Relaxed structures: NbWS2Se2

Biaxial strain was applied to a sheet of NbWS2Se2 in its plane. Positive strain is tensile. Only the atoms relaxed in the strained cells.

A sheet of NbWS2Se2, relaxed in PBE:
6
Lattice="6.0149 0 0 0 3.3286 0 0 0 16.0183" pbc="T T F"
S 2.095 0 6.23
S 4.941 1.664 6.644
W 2.709 1.664 7.845
Nb 0.257 0 7.919
Se 4.009 0 9.399
Se 1.027 1.664 9.749

A sheet of NbWS2Se2, -0.75% biaxial strain in its plane, relaxed in PBE:
6
Lattice="5.9696 0 0 0 3.3036 0 0 0 16.0183" pbc="T T F"
S 2.076 0 6.217
S 4.9 1.652 6.626
W 2.69 1.652 7.844
Nb 0.253 0 7.922
Se 3.983 0 9.414
Se 1.022 1.652 9.762

A sheet of NbWS2Se2, +0.75% biaxial strain in its plane, relaxed in PBE:
6
Lattice="6.0598 0 0 0 3.3536 0 0 0 16.0183" pbc="T T F"
S 2.114 0 6.244
S 4.982 1.677 6.659
W 2.729 1.677 7.847
Nb 0.26 0 7.915
Se 4.035 0 9.385
Se 1.031 1.677 9.735

A sheet of NbWS2Se2, +1.5% biaxial strain in its plane, relaxed in PBE:
6
Lattice="6.1049 0 0 0 3.3785 0 0 0 16.0183" pbc="T T F"
S 2.134 0 6.258
S 5.023 1.689 6.673
W 2.747 1.689 7.849
Nb 0.263 0 7.911
Se 4.06 0 9.371
Se 1.035 1.689 9.722
